Relaxed structures: HfNbPd

Films of HfNbPd with (100) faces were cut to different thicknesses. Each has the bulk's composition, and bare surfaces. Indices refer to the conventional cell of the ordered crystal (P4/nmm). The in-plane lattice was held at the bulk's, and all atoms relaxed.

HfNbPd (P4/nmm), relaxed in PBEsol:
{"group": "P4/nmm", "origin": 2, "cell": {"a": 3.382, "c": 9.248}, "sites": [["Hf", "2c", 0.25, 0.25, 0.7702], ["Nb", "2c", 0.25, 0.25, 0.4265], ["Pd", "2c", 0.25, 0.25, 0.0853]]}

HfNbPd (P4/nmm), relaxed in r2SCAN+D3(BJ)-ATM+SOC:
{"group": "P4/nmm", "origin": 2, "cell": {"a": 3.4, "c": 9.29}, "sites": [["Hf", "2c", 0.25, 0.25, 0.7705], ["Nb", "2c", 0.25, 0.25, 0.4271], ["Pd", "2c", 0.25, 0.25, 0.0862]]}

The (100) surface of HfNbPd (P4/nmm), 5.1 Å film, relaxed in r2SCAN:
9
Lattice="3.4126 0 0 0 9.3198 0 0 0 16.3823" pbc="T T F"
Pd 1.706 8.559 6.544
Hf 1.706 2.079 6.639
Nb 1.706 5.391 6.766
Pd 0 0.781 8.191
Nb 0 3.879 8.191
Hf 0 7.252 8.191
Nb 1.706 5.391 9.616
Hf 1.706 2.079 9.743
Pd 1.706 8.559 9.838

The (100) surface of HfNbPd (P4/nmm), 5.1 Å film, relaxed in PBEsol:
9
Lattice="3.3814 0 0 0 9.2487 0 0 0 16.3823" pbc="T T F"
Hf 1.691 2.066 6.635
Pd 1.691 8.495 6.568
Nb 1.691 5.354 6.762
Pd 0 0.779 8.191
Nb 0 3.852 8.191
Hf 0 7.172 8.191
Nb 1.691 5.354 9.62
Hf 1.691 2.066 9.748
Pd 1.691 8.495 9.814

The (100) surface of HfNbPd (P4/nmm), 5.1 Å film, relaxed in r2SCAN+D3(BJ)-ATM+SOC:
9
Lattice="3.4003 0 0 0 9.2902 0 0 0 16.3823" pbc="T T F"
Pd 1.7 8.532 6.541
Hf 1.7 2.071 6.633
Nb 1.7 5.375 6.76
Pd 0 0.779 8.191
Nb 0 3.869 8.191
Hf 0 7.227 8.191
Nb 1.7 5.375 9.622
Hf 1.7 2.071 9.749
Pd 1.7 8.532 9.841

The (100) surface of HfNbPd (P4/nmm), 6.8 Å film, relaxed in r2SCAN:
12
Lattice="3.4126 0 0 0 9.3198 0 0 0 18.0734" pbc="T T F"
Pd 1.706 8.5 6.545
Hf 1.706 2.072 6.614
Nb 1.706 5.293 6.645
Pd 0 0.775 8.095
Nb 0 3.909 8.172
Hf 0 7.184 8.177
Hf 1.706 2.136 9.896
Nb 1.706 5.411 9.902
Pd 1.706 8.545 9.979
Nb 0 4.026 11.429
Pd 0 0.82 11.529
Hf 0 7.248 11.459

The (100) surface of HfNbPd (P4/nmm), 6.8 Å film, relaxed in PBEsol:
12
Lattice="3.3814 0 0 0 9.2487 0 0 0 18.0734" pbc="T T F"
Hf 1.691 2.08 6.621
Pd 1.691 8.447 6.557
Nb 1.691 5.275 6.666
Pd 0 0.769 8.102
Nb 0 3.882 8.186
Hf 0 7.136 8.186
Hf 1.691 2.113 9.887
Nb 1.691 5.366 9.887
Pd 1.691 8.48 9.972
Nb 0 3.974 11.408
Pd 0 0.802 11.516
Hf 0 7.168 11.452

The (100) surface of HfNbPd (P4/nmm), 6.8 Å film, relaxed in r2SCAN+D3(BJ)-ATM+SOC:
12
Lattice="3.4003 0 0 0 9.2902 0 0 0 18.0734" pbc="T T F"
Pd 1.7 8.474 6.545
Hf 1.7 2.064 6.612
Nb 1.7 5.278 6.644
Pd 0 0.771 8.101
Nb 0 3.897 8.174
Hf 0 7.161 8.179
Hf 1.7 2.129 9.894
Nb 1.7 5.393 9.899
Pd 1.7 8.519 9.973
Nb 0 4.012 11.43
Pd 0 0.816 11.528
Hf 0 7.226 11.461

The (100) surface of HfNbPd (P4/nmm), 8.5 Å film, relaxed in r2SCAN:
15
Lattice="3.4126 0 0 0 9.3198 0 0 0 19.7645" pbc="T T F"
Pd 1.706 8.516 6.546
Hf 1.706 2.078 6.556
Nb 1.706 5.337 6.758
Pd 0 0.831 8.069
Nb 0 3.917 8.13
Hf 0 7.226 8.224
Hf 1.706 2.099 9.882
Nb 1.706 5.404 9.882
Pd 1.706 8.616 9.882
Hf 0 7.226 11.541
Nb 0 3.917 11.634
Pd 0 0.831 11.696
Nb 1.706 5.337 13.006
Hf 1.706 2.078 13.208
Pd 1.706 8.516 13.219

The (100) surface of HfNbPd (P4/nmm), 8.5 Å film, relaxed in PBEsol:
15
Lattice="3.3814 0 0 0 9.2487 0 0 0 19.7645" pbc="T T F"
Hf 1.691 2.064 6.563
Pd 1.691 8.453 6.57
Nb 1.691 5.302 6.779
Pd 0 0.823 8.085
Nb 0 3.883 8.144
Hf 0 7.165 8.231
Hf 1.691 2.089 9.882
Nb 1.691 5.359 9.882
Pd 1.691 8.552 9.882
Hf 0 7.165 11.533
Nb 0 3.883 11.621
Pd 0 0.823 11.68
Nb 1.691 5.302 12.986
Hf 1.691 2.064 13.201
Pd 1.691 8.453 13.195

The (100) surface of HfNbPd (P4/nmm), 8.5 Å film, relaxed in r2SCAN+D3(BJ)-ATM+SOC:
15
Lattice="3.4003 0 0 0 9.2902 0 0 0 19.7645" pbc="T T F"
Hf 1.7 2.068 6.557
Pd 1.7 8.489 6.55
Nb 1.7 5.321 6.755
Pd 0 0.828 8.08
Nb 0 3.906 8.135
Hf 0 7.202 8.227
Hf 1.7 2.097 9.882
Nb 1.7 5.388 9.882
Pd 1.7 8.588 9.882
Hf 0 7.202 11.537
Nb 0 3.906 11.63
Pd 0 0.828 11.684
Nb 1.7 5.321 13.009
Hf 1.7 2.068 13.207
Pd 1.7 8.489 13.214
